Co2Cd2Ge (P-3m1)

Co2Cd2Ge was built from Co2Al2Ge (P-3m1) by replacing Al by Cd.

The geometry is from r2SCAN (our DFT code, 500 eV cutoff) under symmetry constraints. Values from the hybrid HSE06 (our DFT code) and PBEsol (our DFT code) follow a separate relaxation.

Computing times, on virtual CPUs of a shared AMD EPYC server
Method | k-points | One run
r2SCAN (our DFT code) | 12×12×8 | 53 s on 1 CPU
PBEsol (our DFT code) | 12×12×8 | 36 s on 1 CPU
TPSS (VASP) | 12×12×8 | not given
rMS-RPBEl (VASP) | 12×12×8 | not given
HSE06 (our DFT code) | 10×10×7 | 30 s on 8 CPUs
RPA@r2SCAN (VASP) | n/a | not given
One run is the wall time to compute the 5-atom cell from scratch, at fixed geometry with those k-points, plus any analysis of its bands, orbitals and charges, which differs between methods. The RPA's time for a cell covers about twenty starts of its program, on the primitive cell and several k-meshes, which count as one run.

The properties listed below are for a state with no moment on Co. HSE06 tends to make a metal's bands too wide and its moments too large, so a GGA is often nearer to measurement. The density of states is a broadened average over interpolated bands, and can be 20% or more from the value at the Fermi level itself.

data_Co2Cd2Ge
_symmetry_space_group_name_H-M 'P-3m1'
_symmetry_Int_Tables_number 164
_cell_length_a 4.019
_cell_length_b 4.019
_cell_length_c 5.631
_cell_angle_alpha 90
_cell_angle_beta 90
_cell_angle_gamma 120
loop_
_atom_site_label
_atom_site_fract_x
_atom_site_fract_y
_atom_site_fract_z
Cd1 0.6667 0.3333 0.3652
Co1 0.3333 0.6667 0.1027
Ge1 0 0 0

Formation energy (eV/atom): r2SCAN gives 0.179, HSE06 gives 0.363, PBEsol gives 0.025
Volume per atom (Å³): r2SCAN gives 15.75, HSE06 gives 15.75, PBEsol gives 15.46
Bulk modulus (GPa): HSE06 gives 111, PBEsol gives 123
Density of states at E_F (states/eV per atom): r2SCAN gives 0.72, HSE06 gives 0.50, PBEsol gives 0.74
Shear modulus (GPa): HSE06 gives 40, PBEsol gives 49
Debye temperature from elasticity (K): HSE06 gives 284, PBEsol gives 314

It has no band gap in r2SCAN, and the states at the Fermi level are mainly Co d. It has none in HSE06 either. The machine-learned potential SevenNet-0 disagrees on the shear modulus, giving 22 GPa.

At 0 K, r2SCAN finds no imaginary vibration at the zone centre, though HSE06 finds it unstable, with imaginary vibration at the zone centre (down to 171i cm⁻¹). In r2SCAN it is unstable against its elements. The RPA's numerical error is about 5 meV per atom in a crystal with a clear gap and 15 in one without, or at times three times that, so it doesn't resolve smaller differences. Its formation energies count from magnetic elements whose own energies can be 0.1 to 0.2 eV per atom off. In RPA@r2SCAN (VASP), at the r2SCAN geometry, this crystal's formation energy from the elements is 0.109 eV/atom.